Relaxed structures: PtAl3

One point defect at a time was put into PtAl3: Al vacancy (3-fold site); Al vacancy (12-fold site); Pt vacancy. The perfect cell has 32 atoms. Its lattice was held, and the atoms relaxed.

PtAl3 (Cmcm), relaxed in r2SCAN:
{"group": "Cmcm", "cell": {"a": 3.792, "b": 8.794, "c": 7.817}, "sites": [["Al", "4c", 0, 0.0661, 0.75], ["Al", "8f", 0, 0.358, 0.5461], ["Pt", "4c", 0, 0.2219, 0.25]]}

PtAl3 (Cmcm), relaxed in PBEsol:
{"group": "Cmcm", "cell": {"a": 3.755, "b": 8.844, "c": 7.813}, "sites": [["Al", "4c", 0, 0.0641, 0.75], ["Al", "8f", 0, 0.3592, 0.5458], ["Pt", "4c", 0, 0.2239, 0.25]]}

A neutral Al vacancy (12-fold site) in PtAl3 (Cmcm), 32-atom cell, relaxed in r2SCAN:
31
Lattice="-7.5846 0 0 3.7923 0 7.8167 -3.7923 8.7941 0" pbc="T T T"
Al -1.896 1.205 0.372
Al -5.688 1.28 0.353
Al -7.575 5.633 0.38
Al -3.802 5.633 0.38
Al -1.896 3.836 1.913
Pt -1.896 6.388 1.908
Pt -3.792 1.955 1.964
Pt 0 1.955 1.964
Al -5.688 3.838 2.049
Pt -5.688 6.348 1.966
Al -7.595 8.21 1.975
Al -3.781 8.21 1.975
Al -5.688 1.2 3.503
Al -1.896 1.278 3.557
Al -7.677 5.765 3.577
Al -3.7 5.765 3.577
Al -3.786 3.172 4.263
Al -0.006 3.172 4.263
Al -5.688 7.549 4.283
Al -1.896 5.033 5.743
Pt -5.688 2.328 5.807
Al -5.688 4.9 5.835
Al -3.744 0.54 5.874
Al -0.048 0.54 5.874
Pt -1.896 2.481 5.858
Pt -7.529 6.804 5.918
Pt -3.848 6.804 5.918
Al -3.817 3.121 7.438
Al 0.025 3.121 7.438
Al -1.896 7.512 7.401
Al -5.688 7.577 7.473

A neutral Al vacancy (12-fold site) in PtAl3 (Cmcm), 32-atom cell, relaxed in PBEsol:
31
Lattice="-7.5106 0 0 3.7553 0 7.8127 -3.7553 8.8438 0" pbc="T T T"
Al -5.633 1.264 0.343
Al -1.878 1.22 0.373
Al -7.487 5.656 0.369
Al -3.779 5.656 0.369
Al -1.878 3.864 1.933
Pt -1.878 6.422 1.883
Pt -3.763 1.979 1.963
Pt 0.008 1.979 1.963
Al -5.633 3.876 2.03
Pt -5.633 6.408 1.979
Al -7.533 8.269 1.981
Al -3.733 8.269 1.981
Al -5.633 1.164 3.532
Al -1.878 1.268 3.551
Al -7.617 5.79 3.578
Al -3.649 5.79 3.578
Al -3.751 3.201 4.253
Al -0.005 3.201 4.253
Al -5.633 7.597 4.287
Pt -5.633 2.361 5.817
Pt -1.878 2.466 5.849
Al -5.633 4.942 5.828
Al -1.878 5.03 5.788
Al -3.727 0.531 5.851
Al -0.028 0.531 5.851
Pt -7.479 6.837 5.905
Pt -3.787 6.837 5.905
Al -3.767 3.15 7.44
Al 0.012 3.15 7.44
Al -1.878 7.582 7.416
Al -5.633 7.615 7.45

A neutral Pt vacancy in PtAl3 (Cmcm), 32-atom cell, relaxed in r2SCAN:
{"group": "Fmm2", "cell": {"a": 7.585, "b": 15.633, "c": 17.588}, "sites": [["Al", "4a", 0, 0, 0.1601], ["Al", "4a", 0, 0, 0.6519], ["Al", "8b", 0.25, 0.25, 0.342], ["Al", "8c", 0, 0.0991, 0.3038], ["Al", "8c", 0, 0.1035, 0.8061], ["Al", "8c", 0, 0.1464, 0.445], ["Al", "8c", 0, 0.1484, 0.9491], ["Al", "8c", 0, 0.2474, 0.5916], ["Al", "8d", 0.2477, 0, 0.4085], ["Al", "16e", 0.2327, 0.0966, 0.5524], ["Al", "16e", 0.2448, 0.1469, 0.6955], ["Pt", "4a", 0, 0, 0.017], ["Pt", "8b", 0.25, 0.25, 0.4872], ["Pt", "8c", 0, 0.2469, 0.2355], ["Pt", "8d", 0.246, 0, 0.7646]]}

A neutral Pt vacancy in PtAl3 (Cmcm), 32-atom cell, relaxed in PBEsol:
{"group": "Fmm2", "cell": {"a": 7.511, "b": 15.625, "c": 17.688}, "sites": [["Al", "4a", 0, 0, 0.1586], ["Al", "4a", 0, 0, 0.6511], ["Al", "8b", 0.25, 0.25, 0.3432], ["Al", "8c", 0, 0.0995, 0.3043], ["Al", "8c", 0, 0.1034, 0.8063], ["Al", "8c", 0, 0.1461, 0.4451], ["Al", "8c", 0, 0.1481, 0.948], ["Al", "8c", 0, 0.2462, 0.0928], ["Al", "8d", 0.2461, 0, 0.4075], ["Al", "16e", 0.2324, 0.0966, 0.5529], ["Al", "16e", 0.2444, 0.1468, 0.6948], ["Pt", "4a", 0, 0, 0.0151], ["Pt", "8b", 0.25, 0.25, 0.4885], ["Pt", "8c", 0, 0.2472, 0.2366], ["Pt", "8d", 0.2463, 0, 0.7635]]}
